Relaxed structures: MgHg2S3

A uniaxial stress strained MgHg2S3 along [010]. Positive strain is tensile. Indices refer to the conventional cell of the ordered crystal (Cc). On the cubic axes of the simpler crystal in which Mg and Hg aren't told apart, [010] is of the type <110>. The atoms and the rest of the lattice relaxed, so that the only stress is the imposed one.

MgHg2S3 (Cc), relaxed in PBEsol+D3(BJ) (SIESTA):
{"group": "Cc", "cell": {"a": 7.045, "b": 12.187, "c": 7.117, "beta": 110.15}, "sites": [["Hg", "4a", 0.0054, 0.0745, 0.0045], ["Hg", "4a", 0.4986, 0.2351, 0.9997], ["Mg", "4a", 0.0013, 0.4114, 0.0021], ["S", "4a", 0.1175, 0.2489, 0.8763], ["S", "4a", 0.1204, 0.4305, 0.3647], ["S", "4a", 0.1332, 0.0933, 0.3806]]}

MgHg2S3 (Cc), -2.4% uniaxial strain along [010], relaxed in HSE06 (VASP):
{"group": "Cc", "cell": {"a": 7.221, "b": 12.069, "c": 7.245, "beta": 110.57}, "sites": [["Hg", "4a", 0.4974, 0.4172, 0.5026], ["Hg", "4a", 0.4992, 0.2463, 0.0008], ["Mg", "4a", 0.0009, 0.4178, 0.0027], ["S", "4a", 0.119, 0.4241, 0.3643], ["S", "4a", 0.1216, 0.256, 0.8779], ["S", "4a", 0.1382, 0.0848, 0.3796]]}

MgHg2S3 (Cc), -2.4% uniaxial strain along [010], relaxed in PBEsol (VASP):
{"group": "Cc", "cell": {"a": 7.186, "b": 11.994, "c": 7.219, "beta": 110.72}, "sites": [["Hg", "4a", 0.4984, 0.4177, 0.5034], ["Hg", "4a", 0.4986, 0.2454, 0.0004], ["Mg", "4a", 0.0011, 0.4172, 0.0032], ["S", "4a", 0.1201, 0.4242, 0.3652], ["S", "4a", 0.1214, 0.2548, 0.8765], ["S", "4a", 0.1367, 0.0855, 0.3792]]}

MgHg2S3 (Cc), -2.4% uniaxial strain along [010], relaxed in r2SCAN (VASP):
{"group": "Cc", "cell": {"a": 7.226, "b": 12.076, "c": 7.249, "beta": 110.61}, "sites": [["Hg", "4a", 0.4969, 0.4177, 0.5032], ["Hg", "4a", 0.4992, 0.2457, 0.0009], ["Mg", "4a", 0.0013, 0.4177, 0.0025], ["S", "4a", 0.1182, 0.425, 0.3629], ["S", "4a", 0.1212, 0.256, 0.8783], ["S", "4a", 0.1395, 0.0852, 0.3802]]}

MgHg2S3 (Cc), -2.4% uniaxial strain along [010], relaxed in PBEsol+D3(BJ) (SIESTA):
{"group": "Cc", "cell": {"a": 7.138, "b": 11.893, "c": 7.204, "beta": 111.27}, "sites": [["Hg", "4a", 0.0032, 0.0727, 0.0074], ["Hg", "4a", 0.4961, 0.2342, 0.0007], ["Mg", "4a", 0.0016, 0.4108, 0.0026], ["S", "4a", 0.1182, 0.2477, 0.8744], ["S", "4a", 0.1215, 0.4312, 0.3629], ["S", "4a", 0.1357, 0.0942, 0.3799]]}

MgHg2S3 (Cc), -1.2% uniaxial strain along [010], relaxed in HSE06 (VASP):
{"group": "Cc", "cell": {"a": 7.181, "b": 12.217, "c": 7.206, "beta": 110.11}, "sites": [["Hg", "4a", 0, 0.2537, 0.5001], ["Hg", "4a", 0.4984, 0.4172, 0.5013], ["Mg", "4a", 0.0012, 0.4178, 0.0026], ["S", "4a", 0.1184, 0.4241, 0.3653], ["S", "4a", 0.121, 0.256, 0.8787], ["S", "4a", 0.1374, 0.0849, 0.38]]}

MgHg2S3 (Cc), -1.2% uniaxial strain along [010], relaxed in PBEsol (VASP):
{"group": "Cc", "cell": {"a": 7.145, "b": 12.142, "c": 7.177, "beta": 110.23}, "sites": [["Hg", "4a", 0.4993, 0.4179, 0.5019], ["Hg", "4a", 0.4995, 0.2454, 0.9998], ["Mg", "4a", 0.0014, 0.417, 0.0031], ["S", "4a", 0.1195, 0.4242, 0.3662], ["S", "4a", 0.1208, 0.2548, 0.8774], ["S", "4a", 0.1359, 0.0856, 0.3795]]}

MgHg2S3 (Cc), -1.2% uniaxial strain along [010], relaxed in r2SCAN (VASP):
{"group": "Cc", "cell": {"a": 7.185, "b": 12.224, "c": 7.208, "beta": 110.13}, "sites": [["Hg", "4a", 0.0002, 0.2544, 0.5002], ["Hg", "4a", 0.4981, 0.4176, 0.5013], ["Mg", "4a", 0.0014, 0.4176, 0.0027], ["S", "4a", 0.1176, 0.425, 0.3641], ["S", "4a", 0.1206, 0.2562, 0.8792], ["S", "4a", 0.1385, 0.0854, 0.3804]]}

MgHg2S3 (Cc), -1.2% uniaxial strain along [010], relaxed in PBEsol+D3(BJ) (SIESTA):
{"group": "Cc", "cell": {"a": 7.093, "b": 12.039, "c": 7.163, "beta": 110.75}, "sites": [["Hg", "4a", 0.0042, 0.0737, 0.0054], ["Hg", "4a", 0.4978, 0.2348, 0.0005], ["Mg", "4a", 0.0013, 0.4113, 0.0024], ["S", "4a", 0.1181, 0.2485, 0.8757], ["S", "4a", 0.1208, 0.4308, 0.3639], ["S", "4a", 0.1342, 0.0936, 0.3799]]}

MgHg2S3 (Cc), +1.2% uniaxial strain along [010], relaxed in HSE06 (VASP):
{"group": "Cc", "cell": {"a": 7.1, "b": 12.514, "c": 7.124, "beta": 109.09}, "sites": [["Hg", "4a", 0.0001, 0.0828, 0.9991], ["Hg", "4a", 0.0016, 0.2537, 0.4988], ["Mg", "4a", 0.0018, 0.4176, 0.0021], ["S", "4a", 0.1172, 0.4238, 0.3669], ["S", "4a", 0.1197, 0.2558, 0.8802], ["S", "4a", 0.136, 0.085, 0.3808]]}

MgHg2S3 (Cc), +1.2% uniaxial strain along [010], relaxed in PBEsol (VASP):
{"group": "Cc", "cell": {"a": 7.059, "b": 12.437, "c": 7.091, "beta": 109.18}, "sites": [["Hg", "4a", 0.0008, 0.082, 0.9994], ["Hg", "4a", 0.0012, 0.2542, 0.4987], ["Mg", "4a", 0.0022, 0.4169, 0.0026], ["S", "4a", 0.118, 0.4238, 0.3679], ["S", "4a", 0.1195, 0.2545, 0.8792], ["S", "4a", 0.1346, 0.0857, 0.3802]]}

MgHg2S3 (Cc), +1.2% uniaxial strain along [010], relaxed in r2SCAN (VASP):
{"group": "Cc", "cell": {"a": 7.098, "b": 12.521, "c": 7.122, "beta": 109.06}, "sites": [["Hg", "4a", 0.0002, 0.0825, 0.9984], ["Hg", "4a", 0.002, 0.2544, 0.4988], ["Mg", "4a", 0.0018, 0.4175, 0.0026], ["S", "4a", 0.1165, 0.4249, 0.3661], ["S", "4a", 0.1192, 0.2563, 0.8808], ["S", "4a", 0.1368, 0.0855, 0.3811]]}

MgHg2S3 (Cc), +1.2% uniaxial strain along [010], relaxed in PBEsol+D3(BJ) (SIESTA):
{"group": "Cc", "cell": {"a": 6.997, "b": 12.331, "c": 7.071, "beta": 109.51}, "sites": [["Hg", "4a", 0.0005, 0.264, 0.4999], ["Hg", "4a", 0.0058, 0.0753, 0.0027], ["Mg", "4a", 0.0013, 0.4119, 0.0016], ["S", "4a", 0.1174, 0.2495, 0.8778], ["S", "4a", 0.1194, 0.4298, 0.3653], ["S", "4a", 0.132, 0.0926, 0.3806]]}

MgHg2S3 (Cc), +2.4% uniaxial strain along [010], relaxed in HSE06 (VASP):
{"group": "Cc", "cell": {"a": 7.058, "b": 12.662, "c": 7.081, "beta": 108.54}, "sites": [["Hg", "4a", 0.0008, 0.0827, 0.9982], ["Hg", "4a", 0.0022, 0.2536, 0.4983], ["Mg", "4a", 0.0023, 0.4175, 0.0017], ["S", "4a", 0.1166, 0.4237, 0.3676], ["S", "4a", 0.119, 0.2556, 0.8809], ["S", "4a", 0.1354, 0.0851, 0.3812]]}

MgHg2S3 (Cc), +2.4% uniaxial strain along [010], relaxed in PBEsol (VASP):
{"group": "Cc", "cell": {"a": 7.015, "b": 12.584, "c": 7.047, "beta": 108.57}, "sites": [["Hg", "4a", 0.0015, 0.0818, 0.9983], ["Hg", "4a", 0.002, 0.2541, 0.4982], ["Mg", "4a", 0.0027, 0.4168, 0.0021], ["S", "4a", 0.1173, 0.4236, 0.3686], ["S", "4a", 0.1189, 0.2543, 0.88], ["S", "4a", 0.134, 0.0857, 0.3806]]}

MgHg2S3 (Cc), +2.4% uniaxial strain along [010], relaxed in r2SCAN (VASP):
{"group": "Cc", "cell": {"a": 7.054, "b": 12.67, "c": 7.077, "beta": 108.45}, "sites": [["Hg", "4a", 0.0011, 0.0825, 0.9973], ["Hg", "4a", 0.0027, 0.2544, 0.4981], ["Mg", "4a", 0.0021, 0.4175, 0.0024], ["S", "4a", 0.1159, 0.4247, 0.3669], ["S", "4a", 0.1185, 0.2562, 0.8816], ["S", "4a", 0.1361, 0.0856, 0.3815]]}

MgHg2S3 (Cc), +2.4% uniaxial strain along [010], relaxed in PBEsol+D3(BJ) (SIESTA):
{"group": "Cc", "cell": {"a": 6.947, "b": 12.478, "c": 7.022, "beta": 108.8}, "sites": [["Hg", "4a", 0.002, 0.263, 0.4998], ["Hg", "4a", 0.0061, 0.076, 0.001], ["Mg", "4a", 0.0016, 0.4124, 0.0011], ["S", "4a", 0.1171, 0.2499, 0.8791], ["S", "4a", 0.1183, 0.429, 0.366], ["S", "4a", 0.1312, 0.0919, 0.3808]]}

MgHg2S3 (Cc), +2.4% uniaxial strain along [010], other dimensions held, relaxed in HSE06 (VASP):
{"group": "Cc", "cell": {"a": 7.141, "b": 12.662, "c": 7.165, "beta": 109.62}, "sites": [["Hg", "4a", 0.0009, 0.0829, 0.9985], ["Hg", "4a", 0.0022, 0.2534, 0.4981], ["Mg", "4a", 0.0022, 0.4176, 0.0016], ["S", "4a", 0.1167, 0.4235, 0.3677], ["S", "4a", 0.1192, 0.2556, 0.8806], ["S", "4a", 0.1352, 0.0849, 0.3814]]}

MgHg2S3 (Cc), +2.4% uniaxial strain along [010], other dimensions held, relaxed in PBEsol (VASP):
{"group": "Cc", "cell": {"a": 7.102, "b": 12.584, "c": 7.135, "beta": 109.72}, "sites": [["Hg", "4a", 0.0016, 0.0822, 0.9988], ["Hg", "4a", 0.002, 0.2539, 0.498], ["Mg", "4a", 0.0027, 0.4169, 0.002], ["S", "4a", 0.1174, 0.4233, 0.3687], ["S", "4a", 0.1191, 0.2544, 0.8796], ["S", "4a", 0.1337, 0.0854, 0.3808]]}

MgHg2S3 (Cc), +2.4% uniaxial strain along [010], other dimensions held, relaxed in r2SCAN (VASP):
{"group": "Cc", "cell": {"a": 7.142, "b": 12.67, "c": 7.166, "beta": 109.62}, "sites": [["Hg", "4a", 0.0012, 0.0829, 0.9978], ["Hg", "4a", 0.0026, 0.254, 0.4979], ["Mg", "4a", 0.0022, 0.4176, 0.0022], ["S", "4a", 0.1159, 0.4245, 0.367], ["S", "4a", 0.1186, 0.2563, 0.8812], ["S", "4a", 0.1359, 0.0852, 0.3817]]}

MgHg2S3 (Cc), +2.4% uniaxial strain along [010], other dimensions held, relaxed in PBEsol+D3(BJ) (SIESTA):
{"group": "Cc", "cell": {"a": 7.047, "b": 12.478, "c": 7.119, "beta": 110.19}, "sites": [["Hg", "4a", 0.0015, 0.2609, 0.4984], ["Hg", "4a", 0.0062, 0.078, 0.0008], ["Mg", "4a", 0.0019, 0.4137, 0.0016], ["S", "4a", 0.1172, 0.2512, 0.8785], ["S", "4a", 0.1184, 0.4274, 0.3675], ["S", "4a", 0.1311, 0.0901, 0.381]]}
